Relaxed structures: Fe2Pt3Ni3

In Fe2Pt3Ni3, every Pt atom was replaced by Mn, Co or Au. Each began in the structure of Fe2Pt3Ni3, and the atoms and the lattice relaxed within its symmetry.

Fe2Pt3Ni3 (P-4m2), spin-polarized, relaxed in vdW-DF-cx (VASP):
{"group": "P-4m2", "cell": {"a": 3.686, "c": 7.472}, "sites": [["Fe", "1a", 0, 0, 0], ["Fe", "1d", 0, 0, 0.5], ["Ni", "1b", 0.5, 0.5, 0], ["Ni", "2g", 0, 0.5, 0.2412], ["Pt", "1c", 0.5, 0.5, 0.5], ["Pt", "2g", 0, 0.5, 0.7623]]}

Fe2Co3Ni3 (P-4m2), spin-polarized, relaxed in vdW-DF-cx (VASP):
{"group": "P-4m2", "cell": {"a": 3.512, "c": 6.889}, "sites": [["Co", "1c", 0.5, 0.5, 0.5], ["Co", "2g", 0, 0.5, 0.7482], ["Fe", "1a", 0, 0, 0], ["Fe", "1d", 0, 0, 0.5], ["Ni", "1b", 0.5, 0.5, 0], ["Ni", "2g", 0, 0.5, 0.2486]]}

Fe2Au3Ni3 (P-4m2), spin-polarized, relaxed in vdW-DF-cx (VASP):
{"group": "P-4m2", "cell": {"a": 3.741, "c": 7.655}, "sites": [["Au", "1c", 0.5, 0.5, 0.5], ["Au", "2g", 0, 0.5, 0.7641], ["Fe", "1a", 0, 0, 0], ["Fe", "1d", 0, 0, 0.5], ["Ni", "1b", 0.5, 0.5, 0], ["Ni", "2g", 0, 0.5, 0.2343]]}

Fe2Mn3Ni3 (P-4m2), held on the lattice of Fe2Pt3Ni3, spin-polarized, relaxed in PBE (Quantum ESPRESSO):
{"group": "P-4m2", "cell": {"a": 3.733, "c": 7.56}, "sites": [["Fe", "1a", 0, 0, 0], ["Fe", "1d", 0, 0, 0.5], ["Mn", "1c", 0.5, 0.5, 0.5], ["Mn", "2g", 0, 0.5, 0.7608], ["Ni", "1b", 0.5, 0.5, 0], ["Ni", "2g", 0, 0.5, 0.2427]]}

Fe2Mn3Ni3 (P-4m2), held on the lattice of Fe2Pt3Ni3, spin-polarized, relaxed in vdW-DF-cx (VASP):
{"group": "P-4m2", "cell": {"a": 3.686, "c": 7.473}, "sites": [["Fe", "1a", 0, 0, 0], ["Fe", "1d", 0, 0, 0.5], ["Mn", "1c", 0.5, 0.5, 0.5], ["Mn", "2g", 0, 0.5, 0.7588], ["Ni", "1b", 0.5, 0.5, 0], ["Ni", "2g", 0, 0.5, 0.2403]]}
